Computed properties of Ta2HfAsP2 (Amm2)

Ta2HfAsP2 was derived from Ta2NbAsP2 (Amm2; itself made from TaP by substitution) by replacing Nb by Hf.

Method
Our DFT code relaxed the cell in r2SCAN, with our DFT code's soft PAW datasets, plane waves to 500 eV, Gaussian smearing of 0.1 eV. A copy was also relaxed with PBEsol (our DFT code).

Computing times, on virtual CPUs of a shared AMD EPYC server
Method | k-points | One run
r2SCAN (our DFT code) | 11×8×8 | 1.8 min on 1 CPU
PBEsol (our DFT code) | 11×8×8 | 53 s on 1 CPU
mBEEF (VASP) | 11×8×8 | not given
r2SCAN+SOC (our DFT code) | 11×8×8 | 85 s on 2 CPUs
HSE06 (our DFT code) | 9×7×7 | 61 s on 6 CPUs
One run is the wall time to compute the 6-atom cell from scratch, at fixed geometry with those k-points, plus any analysis of its bands, orbitals and charges, which differs between methods.

The formation energy's elemental references include orthorhombic P. The plasma energy is the unscreened one, from the bands' slopes on the Fermi surface, which was sampled on a fine grid of its own, and not on the k-mesh. It is not the plasmon's energy, which is shifted by transitions between bands. Among metals that have been measured, Drude fits to optical data mostly come within 10% of such values for simple and noble metals. They are up to about 40% lower for transition metals and their compounds, and lower still for strongly correlated ones. The mean over directions is a root mean square. Spin-orbit coupling can matter with Hf and Ta: in tests on metals with 5d elements, it lowered the plasma energy by 5% typically and 17% at most. The resistivity is only the part that phonons cause in a perfect, ordered crystal, by the Boltzmann equation with harmonic phonons and no thermal expansion. In tests, half of 74 compounds measured 1.1 to 2 times r2SCAN's value, or 1.2 to 2.1 times PBEsol's, in part from their defects. A quarter measured more, carbides often several times as much, and a few about a third less than was computed. Spin-orbit coupling is left out, and can matter with Hf or Ta: in tests with Ta, W, Re, Ir and Pt, leaving it out put the resistivity 4 to 36% low. The mean over directions is the inverse of the mean conductivity, and is near a polycrystal's value.

Structure
data_Ta2HfAsP2
_symmetry_space_group_name_H-M 'Amm2'
_symmetry_Int_Tables_number 38
_cell_length_a 3.381
_cell_length_b 10.297
_cell_length_c 5.894
_cell_angle_alpha 90
_cell_angle_beta 90
_cell_angle_gamma 90
loop_
_atom_site_label
_atom_site_fract_x
_atom_site_fract_y
_atom_site_fract_z
P1 0.5 0.171 0.4957
As1 0.5 0 0.0098
Hf1 0 0 0.6574
Ta1 0 0.1725 0.1707

Stability
At 0 K, r2SCAN finds no imaginary vibration in a supercell of 96 atoms.

Properties
Property | r2SCAN | PBEsol
Formation energy (eV/atom) | −0.939 | −0.921
Volume per atom (Å³) | 17.10 | 16.72
Resistivity from phonons at 300 K (mean over directions), in μΩ cm | 55.5 | 53.7
Drude plasma energy (mean over directions), in eV | 3.18 | 3.09

It has no band gap in r2SCAN, and the states at the Fermi level are mainly Ta d and Hf d. It has none in HSE06 either.